Monoclinic TiHfCo2Si2 from first principles

TiHfCo2Si2 was built from TiVCo2Si2 (P21/m; itself made from TiCoSi by substitution) by replacing V by Hf.

VASP relaxed the cell in PBE, with PBE PAW potentials (Si, Ti_sv, Co, Hf_pv), a 500 eV cutoff, Gaussian smearing of 0.1 eV. A copy was also relaxed with the machine-learned potential PET-OMat-S.

Computing times, on virtual CPUs of a shared server
Method | k-points | One run
PBE (VASP) | 5×9×5 | 3.5 min on 4 CPUs
PET-OMat-S | n/a | under 1 s on 1 CPU
One run is the wall time to compute the 12-atom cell from scratch, at fixed geometry with those k-points, plus any analysis of its bands, orbitals and charges, which differs between methods.

The density of states is a broadened average over interpolated bands, and can be 20% or more from the value at the Fermi level itself. The properties listed below are for a state with no moment on Co.

Monoclinic, P21/m (No. 11), with a = 6.248 Å, b = 3.774 Å, c = 7.000 Å, β = 90.7°
Si 2e (0.733, 1/4, 0.107), 2e (0.211, 1/4, 0.383)
Ti 2e (0.012, 3/4, 0.187)
Hf 2e (0.486, 1/4, 0.694)
Co 2e (0.354, 1/4, 0.068), 2e (0.149, 3/4, 0.564)

Property | Method and value
Formation energy (eV/atom) | PBE gives −0.828, PET-OMat-S gives −0.833
Volume per atom (Å³) | PBE gives 13.76, PET-OMat-S gives 13.77
Bulk modulus (GPa) | PET-OMat-S gives 175
Density of states within 0.4 eV of E_F (states/eV per atom) | PBE gives 0.76

It has no band gap in PBE, and the states at the Fermi level are mainly Co d and Ti d.

At 0 K, PET-OMat-S finds no imaginary vibration in a supercell of 24 atoms.